Relaxed structures: ThCo2As2

The outermost plane of Co on both faces of a (100) film of ThCo2As2 was replaced by Fe, Ni or Ru. The film has 20 atoms in its cell. They relaxed, at the in-plane lattice that an earlier step gave it.

A (100) film of ThCo2As2, about 8 Å thick (on the ordered crystal's own axes), spin-polarized, relaxed in PBEsol (VASP):
20
Lattice="4.1336 0 0 0 9.2405 0 0 0 19.2017" pbc="T T F"
As 2.067 4.555 6.198
As 0 8.188 6.436
Co 0 5.708 6.527
Th 0 2.255 6.704
Co 2.067 9.201 6.905
Th 2.067 6.907 8.394
Co 2.067 3.607 8.495
Co 0 0.078 8.588
As 0 4.633 8.555
As 2.067 1.304 8.751
As 0 7.936 10.45
As 2.067 4.608 10.647
Co 2.067 9.162 10.614
Co 0 5.633 10.707
Th 0 2.333 10.808
Co 0 0.039 12.297
Th 2.067 6.985 12.498
Co 2.067 3.532 12.674
As 2.067 1.052 12.765
As 0 4.685 13.004

A (100) film of ThCo2As2, about 8 Å thick (on the ordered crystal's own axes), with Ni for the outermost Co, spin-polarized, relaxed in PBEsol (VASP):
20
Lattice="4.1336 0 0 0 9.2405 0 0 0 19.7976" pbc="T T F"
As 2.067 4.525 6.461
As 0 8.2 6.723
Ni 0 5.698 6.809
Th 0 2.275 6.999
Co 2.067 9.195 7.215
Th 2.067 6.893 8.67
Co 2.067 3.616 8.77
Co 0 0.076 8.884
As 0 4.635 8.88
As 2.067 1.311 9.048
As 0 7.93 10.749
As 2.067 4.605 10.918
Co 2.067 9.165 10.913
Co 0 5.625 11.028
Th 0 2.347 11.127
Co 0 0.045 12.582
Th 2.067 6.966 12.798
Ni 2.067 3.543 12.989
As 2.067 1.04 13.075
As 0 4.715 13.337

A (100) film of ThCo2As2, about 8 Å thick (on the ordered crystal's own axes), with Ru for the outermost Co, spin-polarized, relaxed in PBEsol (VASP):
20
Lattice="4.1336 0 0 0 9.2405 0 0 0 19.7976" pbc="T T F"
As 2.067 4.457 6.487
Ru 0 5.771 6.674
As 0 8.308 6.706
Th 0 2.219 6.995
Co 2.067 0.014 7.178
Th 2.067 6.92 8.701
Co 2.067 3.608 8.824
As 0 4.626 8.814
Co 0 0.089 8.897
As 2.067 1.311 9.067
As 0 7.929 10.73
Co 2.067 9.151 10.901
As 2.067 4.615 10.983
Co 0 5.632 10.973
Th 0 2.32 11.096
Co 0 9.227 12.62
Th 2.067 7.022 12.803
As 2.067 0.933 13.092
Ru 2.067 3.469 13.124
As 0 4.783 13.31
